Crystal record: Zr3Pd (Pm-3n)

This crystal was built from Nb3Pd (Pm-3n) by replacing Nb by Zr.

We optimised the atoms and lattice with plane-wave r2SCAN in our DFT code, keeping the symmetry. We then ran the hybrid HSE06 (our DFT code) and the hybrid HSE12s+SOC (our DFT code) on the result. For comparison we relaxed it with PBEsol (our DFT code).

Computing times, on virtual CPUs of a shared AMD EPYC server
Method | k-points | One run
r2SCAN (our DFT code) | 8×8×8 | 50 s on 1 CPU
PBEsol (our DFT code) | 8×8×8 | 29 s on 1 CPU
mBEEF (VASP) | 8×8×8 | not given
rSCAN (GPAW) | 8×8×8 | not given
HSE06 (our DFT code) | 7×7×7 | 42 s on 8 CPUs
HSE12s+SOC (our DFT code) | 7×7×7 | 2.1 min on 16 CPUs
PBEsol+DMFT (w2dynamics) | 8×8×8 | not given
One run is the wall time to compute the 8-atom cell from scratch, at fixed geometry with those k-points, plus any analysis of its bands, orbitals and charges, which differs between methods. DMFT's k-points and times are for primitive cells, which can have fewer atoms, and one run covers its bands and all the iterations of its loop.

HSE06 tends to make a metal's bands too wide and its moments too large, so a GGA is often nearer to measurement. HSE12s+SOC tends to make a metal's bands too wide and its moments too large, so a GGA is often nearer to measurement. HSE12s is a refit of the screened hybrid HSE06, with more exact exchange of half the range. The density of states is a broadened average over interpolated bands, and can be 20% or more from the value at the Fermi level itself.

The crystal is cubic (Pm-3n). Its primitive cell in extended XYZ format, in Å:
8
Lattice="5.4731 0 0 0 5.4731 0 0 0 5.4731" pbc="T T T"
Zr 1.368 0 2.737
Zr 4.105 0 2.737
Zr 2.737 4.105 0
Zr 2.737 1.368 0
Zr 0 2.737 4.105
Zr 0 2.737 1.368
Pd 0 0 0
Pd 2.737 2.737 2.737

Property | Method and value
Formation energy (eV/atom) | r2SCAN gives −0.306, PBEsol gives −0.332
Volume per atom (Å³) | r2SCAN gives 20.49, PBEsol gives 19.78
Bulk modulus (GPa) | PBEsol gives 125
Density of states at E_F (states/eV per atom) | r2SCAN gives 1.16, HSE06 gives 0.88, PBEsol gives 1.23, HSE12s+SOC gives 0.94
Shear modulus (GPa) | PBEsol gives 29
Debye temperature from elasticity (K) | PBEsol gives 239
Highest phonon at Γ (cm⁻¹) | PBEsol gives 239

It has no band gap in r2SCAN, and the states at the Fermi level are mainly Zr d. It has none in HSE06 or HSE12s+SOC either. The machine-learned potential PET-OMat-S disagrees on the Debye temperature from elasticity, giving 174 K. Dynamical mean-field theory (PBEsol+DMFT in w2dynamics; U = 5.1 eV and J = 0.7 eV on Pd d) describes the paramagnet at 600 K. Such results depend on U and J. The paramagnet is a Fermi liquid. It has a mass enhancement of 1.0 and no large unscreened d moment.

At 0 K, r2SCAN finds no imaginary vibration in a supercell of 64 atoms, though the machine-learned potential PET-OMat-S finds it unstable, with imaginary vibration in a supercell of 64 atoms (down to 34i cm⁻¹).